Relaxed structures: Mg3Zn2O5

One point defect at a time was put into Mg3Zn2O5: O vacancy (next to 6 Mg); Mg vacancy (site 1 of 2); Mg-on-Zn antisite. The perfect cell has 40 atoms. Its lattice was held, and the atoms relaxed.

A neutral O vacancy (next to 6 Mg) in Mg3Zn2O5 (R-3m), 40-atom cell, relaxed in PBEsol:
{"group": "R3m", "cell": {"a": 5.993, "c": 36.632}, "sites": [["Mg", "3a", 0, 0, 0.3997], ["Mg", "3a", 0, 0, 0.6004], ["Mg", "3a", 0, 0, 0], ["Mg", "9b", 0.002, 0.501, 0.6], ["Mg", "9b", 0.1668, 0.3335, 0.7332], ["Mg", "9b", 0.1676, 0.3353, 0.3337], ["O", "3a", 0, 0, 0.0989], ["O", "3a", 0, 0, 0.4997], ["O", "3a", 0, 0, 0.6999], ["O", "3a", 0, 0, 0.9012], ["O", "9b", 0, 0.5, 0.3002], ["O", "9b", 0.0001, 0.5001, 0.5], ["O", "9b", 0.0007, 0.5004, 0.7001], ["O", "9b", 0.1668, 0.3335, 0.4321], ["O", "9b", 0.167, 0.334, 0.2344], ["Zn", "3a", 0, 0, 0.2004], ["Zn", "3a", 0, 0, 0.7996], ["Zn", "9b", 0, 0.5, 0.7995], ["Zn", "9b", 0.0005, 0.5003, 0.2002]]}

A neutral Mg-on-Zn antisite in Mg3Zn2O5 (R-3m), 40-atom cell, relaxed in PBEsol:
{"group": "R3m", "cell": {"a": 5.993, "c": 36.632}, "sites": [["Mg", "3a", 0, 0, 0.4002], ["Mg", "3a", 0, 0, 0.6004], ["Mg", "3a", 0, 0, 0.8], ["Mg", "3a", 0, 0, 0.9999], ["Mg", "9b", 0.0003, 0.5001, 0], ["Mg", "9b", 0.1668, 0.3335, 0.7329], ["Mg", "9b", 0.1668, 0.3336, 0.9336], ["O", "3a", 0, 0, 0.0986], ["O", "3a", 0, 0, 0.3002], ["O", "3a", 0, 0, 0.5], ["O", "3a", 0, 0, 0.6997], ["O", "3a", 0, 0, 0.9013], ["O", "9b", 0.0001, 0.5001, 0.9012], ["O", "9b", 0.0021, 0.5011, 0.4998], ["O", "9b", 0.1667, 0.3334, 0.6335], ["O", "9b", 0.1668, 0.3335, 0.0332], ["O", "9b", 0.1684, 0.3369, 0.4324], ["Zn", "3a", 0, 0, 0.1998], ["Zn", "9b", 0.0005, 0.5002, 0.2006], ["Zn", "9b", 0.1667, 0.3333, 0.1328]]}
